Orthorhombic HoMn6Al6 from first principles

The starting structure is Materials Project mp-1224066.

Method
VASP relaxed the atoms and the lattice in PBE, with PBE PAW potentials (Al, Mn_pv, Ho_3), a 520 eV cutoff, Gaussian smearing of 0.1 eV and 5×3×3 k-points along the computed cell's own vectors. The spins are collinear and spin–orbit coupling is left out, so no moment has an orbital part. An atom's moment is the part within a sphere round it, so the atoms' moments needn't add up to the cell's. In a test, such moments on V to Ni lay typically 0.2 to 0.4 μB from measured ordered moments. In a test, a search of spin orders like the one below ended with antiparallel spins for three in four known antiferromagnets, and with parallel ones for seven in eight ferromagnets.

Computing times, on virtual CPUs of a shared server
Method | k-points | Work | Runs | Total CPU time
PBE (VASP) | 5×3×3 | 1 cell of 26 atoms, relaxed | 11 | 53 h
A total includes any relaxation, mostly from another method's geometry, and further runs for band edges, spin states, other properties or references, whose cells and meshes can differ.

The 4f electrons of Ho are frozen in the core, as in Ho³⁺, so no computed moment includes theirs. By Hund's rules the free ion has 10 μB, from spin and orbit together, and a crystal's field can lower that. The PBE formation energy is against the pure elements, each relaxed by the same method, and has no fitted corrections. In a test on known compounds, such values lay typically 0.05 eV per atom from measured enthalpies, and over 0.18 in one case of ten. It doesn't show whether the crystal is stable against other compounds.

Results
Property | Method and value
Net spin moment of the 26-atom cell, without the 4f electrons of Ho | PBE gives 0.00 μB
Formation energy | PBE gives −0.251 eV/atom
Volume | PBE gives 14.50 Å³ per atom

In PBE the state given has antiparallel spins that cancel, and no gap or one of under 0.1 eV. Its spins started with sizes of 4 μB on Mn. The cell was doubled to hold this order. The crystal was first relaxed from a start with parallel spins, and two other patterns of signs were then tried at that geometry. The lower lay 2 meV per atom of Mn below the first state, so it was relaxed in its turn and is the one given. The first had antiparallel spins that don't cancel, with a net moment of 8.94 μB for this cell. So small a difference leaves the true order open. The relaxation kept the symmetry of the atoms and their starting spins. Any distortions of under 0.02 Å were then averaged out.

Structure
The crystal is orthorhombic (Immm). Its 26-atom cell in POSCAR format:
HoMn6Al6
1.0
-5.112 0 0
0 0 8.5053
0 8.6704 0
Al Mn Ho
12 12 2
Direct
0 0.345 0
0 0.655 0
0 0 0.6629
0 0 0.3371
0 0.3055 0.5
0.5 0.1945 0
0.5 0.845 0.5
0.5 0.155 0.5
0.5 0.5 0.1629
0.5 0.5 0.8371
0.5 0.8055 0
0 0.6945 0.5
0.25 0.25 0.25
0.75 0.25 0.25
0.75 0.75 0.25
0.75 0.25 0.75
0.5 0 0.2425
0 0.5 0.2575
0.75 0.75 0.75
0.25 0.75 0.75
0.25 0.25 0.75
0.25 0.75 0.25
0 0.5 0.7425
0.5 0 0.7575
0 0 0
0.5 0.5 0.5

Spin moments in μB, without the 4f electrons of Ho, in the same order of atoms:
PBE: 0.00 0.00 0.03 −0.03 0.00 0.00 0.00 0.00 −0.03 0.03 0.00 0.00 1.86 1.86 1.86 −1.86 −1.60 −1.60 −1.86 −1.86 −1.86 1.86 1.60 1.60 0.00 0.00